Magnetic moments of Gd2IrRh4B4 (Fmmm)

The starting structure is that of Sr2Rh5B4 (Fmmm), with Sr replaced by Gd, and the Rh on one of its sites replaced by Ir.

Method
VASP relaxed the atoms and the lattice in PBE+U, with PBE PAW potentials (B, Rh_pv, Gd, Ir), a 520 eV cutoff, Gaussian smearing of 0.1 eV, U = 6 eV on Gd f and 6×6×6 k-points along the computed cell's own vectors. The spins are collinear and spin–orbit coupling is left out, so no moment has an orbital part. An atom's moment is the part within a sphere round it, so the atoms' moments needn't add up to the cell's. In a test, a search of spin orders like the one below ended with antiparallel spins for three in four known antiferromagnets, and with parallel ones for seven in eight ferromagnets.

Computing times, on virtual CPUs of a shared server
Method | k-points | Work | Runs | Total CPU time
PBE+U (VASP) | 6×6×6 | 1 cell of 11 atoms, relaxed | 6 | 14 h
A total includes any relaxation, mostly from another method's geometry, and further runs for band edges, spin states, other properties or references, whose cells and meshes can differ.

The PBE+U formation energy is against the pure elements, each relaxed by the same method, and has no fitted corrections. In a test on known compounds, such values lay typically 0.05 eV per atom from measured enthalpies, and over 0.18 in one case of ten. It doesn't show whether the crystal is stable against other compounds.

Structure
The crystal is orthorhombic, Fmmm (No. 69), with a = 5.466 Å, b = 9.841 Å, c = 11.355 Å. These and the sites are of the conventional cell, and the computed one has 11 atoms.

Element | Site | Position | Spin moment in PBE+U (μB)
B | 16m | 0, 0.3433, 0.1326 | −0.01
Rh | 8e | 1/4, 1/4, 0 | −0.04
Rh | 8f | 1/4, 1/4, 1/4 | 0.00
Gd | 8i | 0, 0, 0.1438 | 6.95
Ir | 4b | 0, 0, 1/2 | −0.01

Results
Property | Method and value
Net spin moment of the 11-atom cell | PBE+U gives 14.57 μB
Formation energy | PBE+U gives −0.711 eV/atom
Volume | PBE+U gives 13.88 Å³ per atom

In PBE+U the state given has parallel spins, and no gap or one of under 0.1 eV. Its spins started with sizes of 7 μB on Gd. The crystal was first relaxed from a start with parallel spins, and two other patterns of signs were then tried at that geometry. The first state is the one given. The nearest other had antiparallel spins that cancel, and lay 18 meV per atom of Gd above it. An order that wasn't tried may lie lower. The relaxation kept the symmetry of the atoms and their starting spins. Any distortions of under 0.02 Å were then averaged out.